Relaxed structures: MoB

Biaxial strain was applied to MoB in the (010) plane. Positive strain is tensile. The atoms and the rest of the lattice relaxed, so that the only stress is the imposed one.

MoB (Cmcm), relaxed in LAK (VASP):
{"group": "Cmcm", "cell": {"a": 3.177, "b": 8.572, "c": 3.106}, "sites": [["B", "4c", 0, 0.4413, 0.75], ["Mo", "4c", 0, 0.1443, 0.75]]}

MoB (Cmcm), relaxed in OFR2 (VASP):
{"group": "Cmcm", "cell": {"a": 3.142, "b": 8.479, "c": 3.081}, "sites": [["B", "4c", 0, 0.4393, 0.75], ["Mo", "4c", 0, 0.1447, 0.75]]}

MoB (Cmcm), -0.5% biaxial strain in the (010) plane, relaxed in r2SCAN (our DFT code):
{"group": "Cmcm", "cell": {"a": 3.13, "b": 8.531, "c": 3.067}, "sites": [["B", "4c", 0, 0.4405, 0.75], ["Mo", "4c", 0, 0.1445, 0.75]]}

MoB (Cmcm), -0.5% biaxial strain in the (010) plane, relaxed in PBEsol (our DFT code):
{"group": "Cmcm", "cell": {"a": 3.116, "b": 8.494, "c": 3.053}, "sites": [["B", "4c", 0, 0.4402, 0.75], ["Mo", "4c", 0, 0.1447, 0.75]]}

MoB (Cmcm), -0.5% biaxial strain in the (010) plane, relaxed in LDA (VASP):
{"group": "Cmcm", "cell": {"a": 3.105, "b": 8.467, "c": 3.038}, "sites": [["B", "4c", 0, 0.4407, 0.75], ["Mo", "4c", 0, 0.145, 0.75]]}

MoB (Cmcm), -0.5% biaxial strain in the (010) plane, relaxed in LAK (VASP):
{"group": "Cmcm", "cell": {"a": 3.161, "b": 8.607, "c": 3.09}, "sites": [["B", "4c", 0, 0.4416, 0.75], ["Mo", "4c", 0, 0.1444, 0.75]]}

MoB (Cmcm), -0.5% biaxial strain in the (010) plane, relaxed in OFR2 (VASP):
{"group": "Cmcm", "cell": {"a": 3.126, "b": 8.513, "c": 3.065}, "sites": [["B", "4c", 0, 0.4396, 0.75], ["Mo", "4c", 0, 0.1448, 0.75]]}

MoB (Cmcm), -0.5% biaxial strain in the (010) plane, relaxed in HSE06 (our DFT code):
{"group": "Cmcm", "cell": {"a": 3.114, "b": 8.471, "c": 3.059}, "sites": [["B", "4c", 0, 0.4399, 0.75], ["Mo", "4c", 0, 0.1447, 0.75]]}

MoB (Cmcm), +0.5% biaxial strain in the (010) plane, relaxed in r2SCAN (our DFT code):
{"group": "Cmcm", "cell": {"a": 3.162, "b": 8.464, "c": 3.098}, "sites": [["B", "4c", 0, 0.44, 0.75], ["Mo", "4c", 0, 0.1443, 0.75]]}

MoB (Cmcm), +0.5% biaxial strain in the (010) plane, relaxed in PBEsol (our DFT code):
{"group": "Cmcm", "cell": {"a": 3.148, "b": 8.427, "c": 3.084}, "sites": [["B", "4c", 0, 0.4397, 0.75], ["Mo", "4c", 0, 0.1445, 0.75]]}

MoB (Cmcm), +0.5% biaxial strain in the (010) plane, relaxed in LDA (VASP):
{"group": "Cmcm", "cell": {"a": 3.136, "b": 8.399, "c": 3.069}, "sites": [["B", "4c", 0, 0.4403, 0.75], ["Mo", "4c", 0, 0.1448, 0.75]]}

MoB (Cmcm), +0.5% biaxial strain in the (010) plane, relaxed in LAK (VASP):
{"group": "Cmcm", "cell": {"a": 3.193, "b": 8.538, "c": 3.121}, "sites": [["B", "4c", 0, 0.4411, 0.75], ["Mo", "4c", 0, 0.1442, 0.75]]}

MoB (Cmcm), +0.5% biaxial strain in the (010) plane, relaxed in OFR2 (VASP):
{"group": "Cmcm", "cell": {"a": 3.157, "b": 8.445, "c": 3.096}, "sites": [["B", "4c", 0, 0.4391, 0.75], ["Mo", "4c", 0, 0.1445, 0.75]]}

MoB (Cmcm), +0.5% biaxial strain in the (010) plane, relaxed in HSE06 (our DFT code):
{"group": "Cmcm", "cell": {"a": 3.145, "b": 8.407, "c": 3.09}, "sites": [["B", "4c", 0, 0.4395, 0.75], ["Mo", "4c", 0, 0.1443, 0.75]]}

MoB (Cmcm), +1% biaxial strain in the (010) plane, relaxed in r2SCAN (our DFT code):
{"group": "Cmcm", "cell": {"a": 3.178, "b": 8.431, "c": 3.113}, "sites": [["B", "4c", 0, 0.4398, 0.75], ["Mo", "4c", 0, 0.1441, 0.75]]}

MoB (Cmcm), +1% biaxial strain in the (010) plane, relaxed in PBEsol (our DFT code):
{"group": "Cmcm", "cell": {"a": 3.163, "b": 8.395, "c": 3.099}, "sites": [["B", "4c", 0, 0.4395, 0.75], ["Mo", "4c", 0, 0.1444, 0.75]]}

MoB (Cmcm), +1% biaxial strain in the (010) plane, relaxed in LDA (VASP):
{"group": "Cmcm", "cell": {"a": 3.151, "b": 8.366, "c": 3.084}, "sites": [["B", "4c", 0, 0.4401, 0.75], ["Mo", "4c", 0, 0.1446, 0.75]]}

MoB (Cmcm), +1% biaxial strain in the (010) plane, relaxed in LAK (VASP):
{"group": "Cmcm", "cell": {"a": 3.209, "b": 8.505, "c": 3.137}, "sites": [["B", "4c", 0, 0.4408, 0.75], ["Mo", "4c", 0, 0.1441, 0.75]]}

MoB (Cmcm), +1% biaxial strain in the (010) plane, relaxed in OFR2 (VASP):
{"group": "Cmcm", "cell": {"a": 3.173, "b": 8.412, "c": 3.112}, "sites": [["B", "4c", 0, 0.4389, 0.75], ["Mo", "4c", 0, 0.1444, 0.75]]}

MoB (Cmcm), +1% biaxial strain in the (010) plane, relaxed in HSE06 (our DFT code):
{"group": "Cmcm", "cell": {"a": 3.161, "b": 8.379, "c": 3.105}, "sites": [["B", "4c", 0, 0.4393, 0.75], ["Mo", "4c", 0, 0.1442, 0.75]]}

MoB (Cmcm), +1% biaxial strain in the (010) plane, relaxed in optB88-vdW (SIESTA):
{"group": "Cmcm", "cell": {"a": 3.202, "b": 8.491, "c": 3.13}, "sites": [["B", "4c", 0, 0.4391, 0.75], ["Mo", "4c", 0, 0.1447, 0.75]]}

MoB (Cmcm), +1% biaxial strain in the (010) plane, other dimensions held, relaxed in r2SCAN (our DFT code):
{"group": "Cmcm", "cell": {"a": 3.178, "b": 8.497, "c": 3.113}, "sites": [["B", "4c", 0, 0.4401, 0.75], ["Mo", "4c", 0, 0.144, 0.75]]}

MoB (Cmcm), +1% biaxial strain in the (010) plane, other dimensions held, relaxed in PBEsol (our DFT code):
{"group": "Cmcm", "cell": {"a": 3.163, "b": 8.46, "c": 3.099}, "sites": [["B", "4c", 0, 0.4398, 0.75], ["Mo", "4c", 0, 0.1443, 0.75]]}

MoB (Cmcm), +1% biaxial strain in the (010) plane, other dimensions held, relaxed in LDA (VASP):
{"group": "Cmcm", "cell": {"a": 3.151, "b": 8.432, "c": 3.084}, "sites": [["B", "4c", 0, 0.4404, 0.75], ["Mo", "4c", 0, 0.1446, 0.75]]}

MoB (Cmcm), +1% biaxial strain in the (010) plane, other dimensions held, relaxed in LAK (VASP):
{"group": "Cmcm", "cell": {"a": 3.209, "b": 8.572, "c": 3.137}, "sites": [["B", "4c", 0, 0.4412, 0.75], ["Mo", "4c", 0, 0.144, 0.75]]}

MoB (Cmcm), +1% biaxial strain in the (010) plane, other dimensions held, relaxed in OFR2 (VASP):
{"group": "Cmcm", "cell": {"a": 3.173, "b": 8.479, "c": 3.112}, "sites": [["B", "4c", 0, 0.4391, 0.75], ["Mo", "4c", 0, 0.1443, 0.75]]}

MoB (Cmcm), +1% biaxial strain in the (010) plane, other dimensions held, relaxed in HSE06 (our DFT code):
{"group": "Cmcm", "cell": {"a": 3.161, "b": 8.438, "c": 3.105}, "sites": [["B", "4c", 0, 0.4395, 0.75], ["Mo", "4c", 0, 0.1441, 0.75]]}
